Crystal record: TiVO4 (Pmmm)

The starting structure is that of TiO2 (P4_2/mnm), with 1/2 of the Ti replaced by V in one ordered arrangement.

We optimised the atoms and lattice with plane-wave PBE in VASP, keeping the symmetry. We then ran r2SCAN (VASP) on the result. For comparison we relaxed it with the machine-learned potential CHGNet 0.3.0.

Computing times, on virtual CPUs of a shared server
Method | k-points | One run
PBE (VASP) | 10×5×5 | 2.7 min on 4 CPUs
r2SCAN (VASP) | 10×5×5 | 5.2 min on 8 CPUs
CHGNet 0.3.0 | n/a | under 1 s on 1 CPU
One run is the wall time to compute the 12-atom cell from scratch, at fixed geometry with those k-points, plus any analysis of its bands, orbitals and charges, which differs between methods.

PBE often misses the gap of magnetic compounds like this one. The density of states is a broadened average over interpolated bands, and can be 20% or more from the value at the Fermi level itself. Bulk TiVO4 was computed with parallel spins. At its relaxed geometry under PBE, one antiparallel start ends about 65 meV per magnetic atom higher, and no other order was tried.

data_TiVO4
_symmetry_space_group_name_H-M 'Pmmm'
_symmetry_Int_Tables_number 47
_cell_length_a 2.91
_cell_length_b 6.534
_cell_length_c 6.543
_cell_angle_alpha 90
_cell_angle_beta 90
_cell_angle_gamma 90
loop_
_atom_site_label
_atom_site_fract_x
_atom_site_fract_y
_atom_site_fract_z
O1 0.5 0 0.3071
O2 0 0.3027 0.5
O3 0.5 0.5 0.1989
O4 0 0.1958 0
Ti1 0.5 0 0
Ti2 0 0.5 0
V1 0 0 0.5
V2 0.5 0.5 0.5

Property | Method and value
Formation energy (eV/atom) | PBE gives −2.680
Spin moment per atom (μB) | PBE gives 0.17, r2SCAN gives 0.17
Volume per atom (Å³) | PBE gives 10.37, CHGNet 0.3.0 gives 10.52
Bulk modulus (GPa) | CHGNet 0.3.0 gives 184
Density of states within 0.4 eV of E_F (states/eV per atom) | PBE gives 0.39, r2SCAN gives 0.31

It has no band gap in PBE, and the states at the Fermi level are mainly V d.

A sample of this composition has been made, with a cell that fits P42/mnm (quoted by Hiroi, 2015).

At 0 K, CHGNet 0.3.0 finds it unstable, with imaginary vibration at the zone centre (down to 135i cm⁻¹).